Computed properties of SrGeTeSe6 (P312)

This crystal was derived from SrGeTeO6 (P312) by replacing O by Se.

How was it computed?
r2SCAN: meta-GGA DFT (VASP), gave the structure
PBE: plane-wave DFT (VASP), relaxed for itself
SevenNet-0: machine-learned potential, relaxed for itself
LDA: plane-wave DFT (GPAW), at the r2SCAN geometry

Computing times, on virtual CPUs of a shared server
Method | k-points | One run
r2SCAN (VASP) | 6×6×5 | not given
r2SCAN (GPAW) | 6×6×5 | 17 min on 8 CPUs
PBE (VASP) | 6×6×5 | not given
r2SCAN+D3(BJ) (GPAW) | 6×6×5 | 17 min on 8 CPUs
SevenNet-0 | n/a | under 1 s on 1 CPU
One run is the wall time to compute the 9-atom cell from scratch, at fixed geometry with those k-points, plus any analysis of its bands, orbitals and charges, which differs between methods.

A machine-learned potential finds that this structure, once disturbed, distorts and gains at least 148 meV per atom. The density of states is a broadened average over interpolated bands, and can be 20% or more from the value at the Fermi level itself. The orbitals' densities at the program's own Fermi level add up to more than the r2SCAN density of states. Two such values in three are over 10% too low, and some by half.

Where are the atoms?
The crystal is trigonal (P312). Its primitive cell in POSCAR format:
SrGeTeSe6
1.0
6.6442 0 0
-3.3221 5.7541 0
0 0 6.8534
Se Ge Sr Te
6 1 1 1
Direct
0.7219 0.0375 0.7275
0.9625 0.6844 0.7275
0.3156 0.2781 0.7275
0.7219 0.6844 0.2725
0.3156 0.0375 0.2725
0.9625 0.2781 0.2725
0 0 0.5
0.3333 0.6667 0
0.6667 0.3333 0.5

What does the calculation predict?
Property | Method and value
Formation energy (eV/atom) | r2SCAN gives −0.370, PBE gives −0.291, SevenNet-0 gives −0.398
Volume per atom (Å³) | r2SCAN gives 29.11, PBE gives 29.84, SevenNet-0 gives 29.79
Density of states at E_F (states/eV per atom) | r2SCAN gives 0.23, PBE gives 0.54, LDA gives 0.45

It has no band gap in r2SCAN, and the states at the Fermi level are mainly Se p.

What is known of its stability?
At 0 K, SevenNet-0 finds almost no stiffness against one strain.